Relaxed structures: KCdCl3

One point defect at a time was put into KCdCl3: Cl vacancy; Cd vacancy. The perfect cell has 40 atoms. Its lattice was held, and the atoms relaxed.

KCdCl3 (Pm-3m), relaxed in PBE (CP2K):
{"group": "Pm-3m", "cell": {"a": 5.287}, "sites": [["Cd", "1b", 0.5, 0.5, 0.5], ["Cl", "3c", 0, 0.5, 0.5], ["K", "1a", 0, 0, 0]]}

A neutral Cl vacancy in KCdCl3 (Pm-3m), 40-atom cell, relaxed in PBEsol (VASP):
{"group": "P4/mmm", "cell": {"a": 10.315, "c": 10.315}, "sites": [["Cd", "2g", 0, 0, 0.2562], ["Cd", "2h", 0.5, 0.5, 0.2472], ["Cd", "4i", 0, 0.5, 0.2484], ["Cl", "1b", 0, 0, 0.5], ["Cl", "1c", 0.5, 0.5, 0], ["Cl", "1d", 0.5, 0.5, 0.5], ["Cl", "2e", 0, 0.5, 0.5], ["Cl", "2f", 0, 0.5, 0], ["Cl", "8s", 0, 0.2422, 0.2091], ["Cl", "8t", 0.2481, 0.5, 0.2619], ["K", "4j", 0.2514, 0.2514, 0], ["K", "4k", 0.2763, 0.2763, 0.5]]}

A neutral Cl vacancy in KCdCl3 (Pm-3m), 40-atom cell, relaxed in PBE (CP2K):
{"group": "P4/mmm", "cell": {"a": 10.574, "c": 10.574}, "sites": [["Cd", "2g", 0, 0, 0.2566], ["Cd", "2h", 0.5, 0.5, 0.2469], ["Cd", "4i", 0, 0.5, 0.2484], ["Cl", "1b", 0, 0, 0.5], ["Cl", "1c", 0.5, 0.5, 0], ["Cl", "1d", 0.5, 0.5, 0.5], ["Cl", "2e", 0, 0.5, 0.5], ["Cl", "2f", 0, 0.5, 0], ["Cl", "8s", 0, 0.2409, 0.2068], ["Cl", "8t", 0.2473, 0.5, 0.2639], ["K", "4j", 0.2494, 0.2494, 0], ["K", "4k", 0.2761, 0.2761, 0.5]]}

A neutral Cd vacancy in KCdCl3 (Pm-3m), 40-atom cell, relaxed in PBEsol (VASP):
{"group": "Pm-3m", "cell": {"a": 10.315}, "sites": [["Cd", "1b", 0.5, 0.5, 0.5], ["Cd", "3c", 0, 0.5, 0.5], ["Cd", "3d", 0, 0, 0.5], ["Cl", "6e", 0, 0, 0.2593], ["Cl", "6f", 0.2505, 0.5, 0.5], ["Cl", "12h", 0, 0.2528, 0.5], ["K", "8g", 0.232, 0.232, 0.232]]}

A neutral Cd vacancy in KCdCl3 (Pm-3m), 40-atom cell, relaxed in PBE (CP2K):
{"group": "Pm-3m", "cell": {"a": 10.574}, "sites": [["Cd", "1b", 0.5, 0.5, 0.5], ["Cd", "3c", 0, 0.5, 0.5], ["Cd", "3d", 0, 0, 0.5], ["Cl", "6e", 0, 0, 0.2615], ["Cl", "6f", 0.2508, 0.5, 0.5], ["Cl", "12h", 0, 0.2534, 0.5], ["K", "8g", 0.2325, 0.2325, 0.2325]]}
